Crystal record: Al4PNSb2 (P-4m2)

Al4PNSb2 was modelled from In4PAsSb2 (P-4m2; itself made from InAs by substitution) by replacing In by Al, then replacing As by N.

We optimised the atoms and lattice with plane-wave r2SCAN in our DFT code, keeping the symmetry. For comparison we relaxed it with PBEsol (our DFT code), the machine-learned potential PET-OMat-S and the hybrid HSE06 (our DFT code).

Computing times, on virtual CPUs of a shared AMD EPYC server
Method | k-points | One run
r2SCAN (our DFT code) | 8×8×3 | 37 s on 1 CPU
r2SCAN (VASP) | 8×8×3 | not given
PBEsol (our DFT code) | 8×8×3 | 29 s on 1 CPU
MS2 (GPAW) | 8×8×3 | not given
HSE06 (our DFT code) | 8×8×3 | 59 s on 4 CPUs
PET-OMat-S | n/a | under 1 s on 1 CPU
One run is the wall time to compute the 8-atom cell from scratch, at fixed geometry with those k-points, plus any analysis of its bands, orbitals and charges, which differs between methods.

The formation energy's elemental references include orthorhombic P. The density of states is a broadened average over interpolated bands, and can be 20% or more from the value at the Fermi level itself.

{"space_group": "P-4m2 (No. 115)", "abc_angstrom": [3.922, 3.922, 10.905], "angles": [90, 90, 90], "sites": [["P", "1b", 0.5, 0.5, 0], ["N", "1c", 0.5, 0.5, 0.5], ["Al", "2g", 0.5, 0, 0.1244], ["Al", "2g", 0, 0.5, 0.4338], ["Sb", "2e", 0, 0, 0.2778]]}

At 0 K, r2SCAN finds no imaginary vibration at the zone centre.

Property | Method and value
Formation energy (eV/atom) | r2SCAN gives −0.313, PBEsol gives −0.212, PET-OMat-S gives −0.242, HSE06 gives −0.290
Volume per atom (Å³) | r2SCAN gives 20.97, PBEsol gives 20.71, PET-OMat-S gives 21.37, HSE06 gives 20.83
Bulk modulus (GPa) | PBEsol gives 75, PET-OMat-S gives 72, HSE06 gives 80
Density of states at E_F (states/eV per atom) | r2SCAN gives 0.07, PBEsol gives 0.12
Shear modulus (GPa) | PBEsol gives 30, PET-OMat-S gives 36, HSE06 gives 43
Debye temperature from elasticity (K) | PBEsol gives 332, PET-OMat-S gives 365, HSE06 gives 396

It has no band gap in r2SCAN, and the states at the Fermi level are mainly Sb p.